Relaxed structures: NbOBrI

Sheets with different numbers of (100) layers were taken from layered NbOBrI, stacked as in the bulk. Indices refer to the conventional cell of the ordered crystal (C2). Each sheet stands free in vacuum, and its atoms and in-plane lattice relaxed.

NbOBrI (C2), relaxed in PBE+D3(BJ) (VASP):
{"group": "C2", "cell": {"a": 14.306, "b": 3.885, "c": 7.322, "beta": 104.82}, "sites": [["Br", "4c", 0.152, 0.9998, 0.0755], ["I", "4c", 0.1379, 0.9958, 0.5692], ["Nb", "4c", 0.0001, 0.0305, 0.2064], ["O", "4c", 0.0003, 0.5048, 0.2138]]}

A sheet of NbOBrI (C2), 1 layer, relaxed in PBE+D3(BJ) (VASP):
8
Lattice="3.8832 0 0 0 7.3004 0 0 0 17.2037" pbc="T T F"
Br 3.881 0 6.493
I 0.015 3.65 6.679
Nb 3.768 1.508 8.602
O 1.924 1.561 8.602
O 1.924 5.74 8.602
Nb 3.768 5.792 8.602
I 0.015 3.65 10.524
Br 3.881 0 10.711

A sheet of NbOBrI (C2), 2 layers, relaxed in PBE+D3(BJ) (VASP):
16
Lattice="3.8832 0 0 0 7.3095 0 0 0 24.1187" pbc="T T F"
Br 3.881 7.306 6.478
I 0.015 3.653 6.667
Nb 3.767 1.507 8.585
O 1.923 1.559 8.59
O 1.924 5.745 8.593
Nb 3.768 5.798 8.587
I 0.016 3.651 10.499
Br 0.001 -0.001 10.691
Br 1.943 1.828 13.428
I 1.957 5.486 13.62
Nb 1.825 0.321 15.533
O 3.865 0.268 15.529
Nb 1.826 3.339 15.532
O 3.866 3.392 15.525
I 1.956 5.484 17.452
Br 1.939 1.831 17.641
